Relaxed structures: CoTeMoO6

One point defect at a time was put into a sheet of CoTeMoO6: O vacancy (1-fold site); Mo vacancy; Co vacancy. The perfect cell has 36 atoms. Its lattice was held, and the atoms relaxed.

A sheet of CoTeMoO6, spin-polarized, relaxed in r2SCAN:
36
Lattice="5.2595 5.0267 0 -5.2595 5.0267 0 0 0 20.6099" pbc="T T F"
O 1.11 1.731 6.547
O -1.11 3.295 6.547
O 1.11 6.758 6.547
O -1.11 8.322 6.547
Mo 0 2.513 7.577
Mo 0 7.54 7.577
Te -2.63 5.027 8.125
Te 2.63 5.027 8.125
O -0.956 1.199 8.495
O 0.956 3.827 8.495
O -0.956 6.226 8.495
O 0.956 8.854 8.495
O -1.694 3.914 9.356
O 3.565 3.914 9.356
O -3.565 6.139 9.356
O 1.694 6.139 9.356
Co 0 0 10.068
Co 0 5.027 10.068
Co -2.63 2.513 10.542
Co 2.63 2.513 10.542
O -0.936 1.401 11.254
O 0.936 3.626 11.254
O -0.936 6.428 11.254
O 0.936 8.653 11.254
O -1.674 3.713 12.114
O 3.586 3.713 12.114
O -3.586 6.341 12.114
O 1.674 6.341 12.114
Te 0 2.513 12.485
Te 0 7.54 12.485
Mo -2.63 5.027 13.033
Mo 2.63 5.027 13.033
O -3.74 4.245 14.063
O 1.52 4.245 14.063
O -1.52 5.809 14.063
O 3.74 5.809 14.063

A sheet of CoTeMoO6, spin-polarized, relaxed in PBEsol:
36
Lattice="5.2336 4.985 0 -5.2336 4.985 0 0 0 20.6099" pbc="T T F"
O 1.124 1.714 6.572
O -1.124 3.271 6.572
O 1.124 6.699 6.572
O -1.124 8.256 6.572
Mo 0 2.493 7.602
Mo 0 7.478 7.602
Te -2.617 4.985 8.118
Te 2.617 4.985 8.118
O -0.936 1.169 8.515
O 0.936 3.816 8.515
O -0.936 6.155 8.515
O 0.936 8.801 8.515
O -1.674 3.859 9.367
O 3.56 3.859 9.367
O -3.56 6.112 9.367
O 1.674 6.112 9.367
Co 0 0 10.059
Co 0 4.985 10.059
Co -2.617 2.493 10.551
Co 2.617 2.493 10.551
O -0.943 1.366 11.243
O 0.943 3.619 11.243
O -0.943 6.351 11.243
O 0.943 8.604 11.243
O -1.68 3.662 12.095
O 3.553 3.662 12.095
O -3.553 6.308 12.095
O 1.68 6.308 12.095
Te 0 2.493 12.492
Te 0 7.478 12.492
Mo -2.617 4.985 13.007
Mo 2.617 4.985 13.007
O -3.741 4.206 14.038
O 1.492 4.206 14.038
O -1.492 5.764 14.038
O 3.741 5.764 14.038

A sheet of CoTeMoO6, spin-polarized, relaxed in r2SCAN+rVV10:
36
Lattice="5.2323 5.0116 0 -5.2323 5.0116 0 0 0 20.6099" pbc="T T F"
O 1.11 1.724 6.563
O -1.11 3.288 6.563
O 1.11 6.736 6.563
O -1.11 8.299 6.563
Mo 0 2.506 7.595
Mo 0 7.517 7.595
Te -2.616 5.012 8.122
Te 2.616 5.012 8.122
O -0.956 1.196 8.514
O 0.956 3.816 8.514
O -0.956 6.208 8.514
O 0.956 8.827 8.514
O -1.677 3.898 9.353
O 3.555 3.898 9.353
O -3.555 6.125 9.353
O 1.677 6.125 9.353
Co 0 0 10.079
Co 0 5.012 10.079
Co -2.616 2.506 10.531
Co 2.616 2.506 10.531
O -0.939 1.392 11.257
O 0.939 3.62 11.257
O -0.939 6.404 11.257
O 0.939 8.631 11.257
O -1.66 3.702 12.096
O 3.572 3.702 12.096
O -3.572 6.321 12.096
O 1.66 6.321 12.096
Te 0 2.506 12.488
Te 0 7.517 12.488
Mo -2.616 5.012 13.015
Mo 2.616 5.012 13.015
O -3.726 4.23 14.047
O 1.506 4.23 14.047
O -1.506 5.793 14.047
O 3.726 5.793 14.047

A neutral O vacancy (1-fold site) in a sheet of CoTeMoO6, 36-atom cell, spin-polarized, not the ground state, relaxed in r2SCAN:
35
Lattice="5.2595 5.0267 0 -5.2595 5.0267 0 0 0 20.6099" pbc="T T F"
O 1.264 1.81 6.535
O -1.079 8.369 6.537
O -1.005 3.319 6.556
O 1.115 6.775 6.621
Mo 0.139 2.563 7.569
Mo 0.016 7.625 7.61
Te 2.717 5.116 8.114
Te -2.516 5.052 8.155
O -0.821 1.23 8.451
O 1.042 3.933 8.465
O 1.046 8.917 8.478
O -0.88 6.322 8.61
O 3.675 3.926 9.273
O -3.485 6.192 9.341
O -1.625 3.988 9.437
O 1.881 6.174 9.465
Co 0.056 0.065 10.047
Co 0.198 5.086 10.132
Co -2.409 7.461 10.46
Co -2.513 2.624 10.616
O -0.882 1.479 11.156
O 0.94 3.507 11.163
O 1.004 8.756 11.261
O -0.808 6.484 11.389
O 3.614 3.901 11.99
Mo 2.013 4.756 12.188
O -3.462 6.405 12.176
O -1.542 3.747 12.269
O 1.766 6.604 12.416
Te -0.017 2.352 12.632
Te 0.081 7.721 12.557
Mo -2.455 5.136 13.116
O 1.154 3.975 13.562
O -3.61 4.39 14.132
O -1.377 5.939 14.164

A neutral O vacancy (1-fold site) in a sheet of CoTeMoO6, 36-atom cell, spin-polarized, not the ground state, relaxed in PBEsol:
35
Lattice="5.2336 4.985 0 -5.2336 4.985 0 0 0 20.6099" pbc="T T F"
O -1.129 8.196 6.475
O 1.237 1.711 6.556
O -1.097 3.161 6.622
O 1.133 6.673 6.875
Mo 0.125 2.475 7.609
Mo -0.091 7.589 7.686
Te -2.519 4.97 8.165
Te 2.675 5.04 8.156
O 0.937 3.943 8.427
O 0.967 8.921 8.453
O -0.819 1.171 8.554
O -0.871 6.231 8.725
O 3.672 3.725 9.147
O -3.485 6.199 9.31
O -1.698 3.933 9.548
O 1.981 5.887 9.784
Co -5.096 5.094 10.04
Co 0.094 5.033 10.116
Co -2.325 7.339 10.446
Co -2.475 2.588 10.786
O 0.881 3.467 11.037
O 0.953 8.709 11.151
O -0.831 1.386 11.264
O -0.789 6.357 11.455
O 3.528 3.838 11.801
Mo 1.995 4.849 11.865
O -3.337 6.428 12.104
O -1.499 3.707 12.306
O 1.809 6.689 12.381
Te 0.084 7.733 12.544
Te 0.102 2.397 12.599
Mo -2.354 5.165 13.083
O 1.246 4.25 13.362
O -3.628 4.451 14.002
O -1.34 5.957 14.206

A neutral O vacancy (1-fold site) in a sheet of CoTeMoO6, 36-atom cell, spin-polarized, not the ground state, relaxed in r2SCAN+rVV10:
35
Lattice="5.2323 5.0116 0 -5.2323 5.0116 0 0 0 20.6099" pbc="T T F"
O -1.091 8.342 6.547
O 1.26 1.806 6.552
O -1.019 3.301 6.573
O 1.095 6.741 6.649
Mo 0.133 2.556 7.587
Mo -0.001 7.607 7.631
Te 2.697 5.106 8.11
Te -2.505 5.038 8.153
O -0.821 1.223 8.469
O 1.03 3.932 8.474
O 1.043 8.889 8.489
O -0.887 6.309 8.643
O 3.66 3.905 9.259
O -3.481 6.177 9.337
O -1.611 3.971 9.432
O 1.868 6.155 9.475
Co 0.052 0.059 10.055
Co 0.193 5.071 10.145
Co -2.394 7.436 10.451
Co -2.507 2.619 10.611
O 0.94 3.488 11.147
O -0.886 1.466 11.158
O 1.008 8.73 11.259
O -0.805 6.454 11.402
O 3.609 3.891 11.959
O -1.518 3.738 12.25
Mo 2.008 4.75 12.164
O -3.437 6.388 12.154
O 1.766 6.593 12.419
Te -0.01 2.341 12.626
Te 0.082 7.705 12.564
Mo -2.425 5.127 13.095
O 1.162 3.963 13.543
O -3.586 4.38 14.104
O -1.352 5.927 14.153

A neutral Mo vacancy in a sheet of CoTeMoO6, 36-atom cell, spin-polarized, not the ground state, relaxed in r2SCAN:
35
Lattice="5.2595 5.0267 0 -5.2595 5.0267 0 0 0 20.6099" pbc="T T F"
O -1.102 8.343 6.447
O 1.26 1.81 6.459
O -0.995 3.365 6.45
O 1.126 6.786 6.463
Mo 0.097 2.542 7.468
Mo 0.013 7.581 7.481
Te 2.645 5.101 8.039
Te -2.563 5.011 8.103
O -0.888 1.196 8.283
O -0.91 6.266 8.44
O 0.982 8.898 8.376
O 0.99 3.854 8.455
O 3.606 3.956 9.236
O -3.517 6.148 9.306
O 1.761 6.185 9.32
O -1.664 3.951 9.401
Co 0.001 0.004 9.912
Co 0.066 5.079 9.999
Co -2.558 7.558 10.332
Co -2.574 2.592 10.695
O -0.863 1.4 10.978
O 1.036 3.532 11.146
O -0.983 6.477 11.149
O 0.864 8.624 11.095
O 1.585 6.246 12.046
O 3.484 3.715 12.096
Te -0.062 2.484 12.319
Te -0.069 7.608 12.348
O -1.663 3.378 12.425
Mo 2.238 4.795 12.97
O 0.9 1.243 13.176
O 0.864 3.948 13.706
O 3.098 5.443 14.258
O -1.671 5.901 14.773
O -2.368 4.966 15.07

A neutral Mo vacancy in a sheet of CoTeMoO6, 36-atom cell, spin-polarized, not the ground state, relaxed in PBEsol:
35
Lattice="5.2336 4.985 0 -5.2336 4.985 0 0 0 20.6099" pbc="T T F"
O 1.317 1.884 6.479
O -1.004 3.359 6.52
O 1.207 6.714 6.492
O -1.091 8.214 6.465
Mo 0.117 2.524 7.513
Mo 0.066 7.503 7.501
Te 2.637 5.013 8.029
Te -2.497 4.996 8.1
O -0.826 1.091 8.218
O 0.979 8.877 8.352
O 0.966 3.849 8.523
O -0.812 6.179 8.478
O 3.596 3.872 9.264
O -3.466 6.151 9.3
O 1.8 6.163 9.328
O -1.637 3.893 9.416
Co 0 0.001 9.837
Co 0.106 5.053 10.041
Co -2.545 7.498 10.372
Co -2.555 2.529 10.632
O -0.826 1.376 10.828
O 0.869 8.569 11.001
O 1.057 3.472 11.176
O -1.01 6.43 11.173
O 1.514 6.122 11.979
O 3.453 3.709 12.151
Te -0.106 2.389 12.315
O -1.795 3.202 12.338
Te -0.037 7.593 12.327
Mo 2.123 4.703 12.976
O 0.689 1.056 13.226
O 0.742 3.813 13.703
O 2.885 5.404 14.304
O -1.576 6.213 14.825
O -2.184 5.191 15.042

A neutral Mo vacancy in a sheet of CoTeMoO6, 36-atom cell, spin-polarized, not the ground state, relaxed in r2SCAN+rVV10:
35
Lattice="5.2323 5.0116 0 -5.2323 5.0116 0 0 0 20.6099" pbc="T T F"
O 1.261 1.809 6.488
O -0.998 3.359 6.48
O 1.116 6.752 6.484
O -1.108 8.313 6.473
Mo 0.096 2.537 7.498
Mo 0.011 7.554 7.507
Te 2.629 5.086 8.046
Te -2.55 4.998 8.106
O -0.885 1.193 8.311
O 0.98 8.872 8.391
O 0.985 3.848 8.484
O -0.914 6.25 8.475
O 3.59 3.942 9.246
O -3.51 6.132 9.314
O 1.743 6.18 9.319
O -1.651 3.935 9.406
Co 0.005 0.004 9.928
Co 0.065 5.067 10.025
Co -2.545 7.53 10.34
Co -2.558 2.585 10.686
O -0.875 1.386 10.998
O 0.862 8.599 11.093
O 1.029 3.522 11.154
O -0.987 6.449 11.169
O 1.57 6.226 12.024
O 3.471 3.705 12.085
Te -0.066 2.475 12.329
O -1.662 3.383 12.421
Te -0.063 7.587 12.355
Mo 2.231 4.786 12.957
O 0.917 1.236 13.166
O 0.865 3.942 13.711
O 3.104 5.453 14.228
O -1.663 5.865 14.602
O -2.337 4.924 14.929

A neutral Co vacancy in a sheet of CoTeMoO6, 36-atom cell, spin-polarized, not the ground state, relaxed in r2SCAN:
35
Lattice="5.2595 5.0267 0 -5.2595 5.0267 0 0 0 20.6099" pbc="T T F"
O 1.208 1.915 6.551
O -1.048 3.433 6.57
O 1.048 6.621 6.57
O -1.208 8.139 6.551
Mo 0.037 2.593 7.582
Mo -0.037 7.46 7.582
Te -2.657 5.039 8.162
Te 2.657 5.014 8.162
O -0.971 1.238 8.347
O 0.971 8.816 8.347
O 0.907 3.897 8.612
O -0.907 6.157 8.612
O 3.741 4 9.325
O -3.741 6.053 9.325
O -1.769 3.911 9.435
O 1.769 6.143 9.435
Co 0 0 9.965
Co 0 5.027 10.111
Co -2.63 2.513 10.645
O -0.783 1.477 11.051
O 0.783 8.577 11.051
O 0.838 3.875 11.367
O -0.838 6.179 11.367
O -1.797 3.621 12.134
O 1.797 6.433 12.134
O 3.584 3.686 12.154
O -3.584 6.367 12.154
Te 0.081 2.511 12.439
Te -0.081 7.542 12.439
Mo -2.62 5.05 13.03
Mo 2.62 5.004 13.03
O -3.791 4.279 14
O 3.791 5.775 14
O 1.508 4.272 14.097
O -1.508 5.781 14.097

A neutral Co vacancy in a sheet of CoTeMoO6, 36-atom cell, spin-polarized, not the ground state, relaxed in PBEsol:
35
Lattice="5.2336 4.985 0 -5.2336 4.985 0 0 0 20.6099" pbc="T T F"
O 1.255 1.851 6.542
O -1.255 8.119 6.542
O -1.016 3.373 6.628
O 1.016 6.597 6.628
Mo 0.102 2.524 7.611
Mo -0.102 7.446 7.611
Te -2.638 4.994 8.147
Te 2.638 4.976 8.147
O -0.951 1.207 8.37
O 0.951 8.763 8.37
O 0.91 3.865 8.632
O -0.91 6.105 8.632
O 3.749 3.901 9.256
O -3.749 6.069 9.256
O -1.799 3.885 9.502
O 1.799 6.085 9.502
Co 0 0 9.954
Co 0 4.985 10.125
Co -2.617 2.493 10.644
O -0.811 1.458 11.038
O 0.811 8.512 11.038
O 0.852 3.86 11.385
O -0.852 6.11 11.385
O 3.557 3.666 12.095
O -3.557 6.304 12.095
O -1.778 3.564 12.15
O 1.778 6.406 12.15
Te 0.072 2.484 12.453
Te -0.072 7.486 12.453
Mo 2.591 4.942 13
Mo -2.591 5.028 13
O -3.777 4.259 13.97
O 3.777 5.711 13.97
O 1.499 4.176 14.078
O -1.499 5.795 14.078

A neutral Co vacancy in a sheet of CoTeMoO6, 36-atom cell, spin-polarized, not the ground state, relaxed in r2SCAN+rVV10:
35
Lattice="5.2323 5.0116 0 -5.2323 5.0116 0 0 0 20.6099" pbc="T T F"
O 1.21 1.909 6.565
O -1.052 3.414 6.601
O 1.052 6.609 6.601
O -1.21 8.114 6.565
Mo 0.04 2.574 7.607
Mo -0.04 7.449 7.607
Te -2.636 5.037 8.162
Te 2.636 4.986 8.162
O -0.969 1.219 8.365
O 0.969 8.805 8.365
O 0.902 3.881 8.636
O -0.902 6.142 8.636
O 3.724 3.962 9.315
O -3.724 6.061 9.315
O -1.758 3.903 9.442
O 1.758 6.12 9.442
Co 0 0 9.969
Co 0 5.012 10.125
Co -2.616 2.506 10.634
O -0.785 1.471 11.046
O 0.785 8.552 11.046
O 0.846 3.87 11.381
O -0.846 6.153 11.381
O -1.776 3.602 12.128
O 3.558 3.671 12.115
O -3.558 6.352 12.115
O 1.776 6.421 12.128
Te 0.081 2.498 12.441
Te -0.081 7.525 12.441
Mo -2.596 5.044 13.003
Mo 2.596 4.979 13.003
O -3.78 4.28 13.965
O 3.78 5.743 13.965
O 1.498 4.243 14.083
O -1.498 5.78 14.083
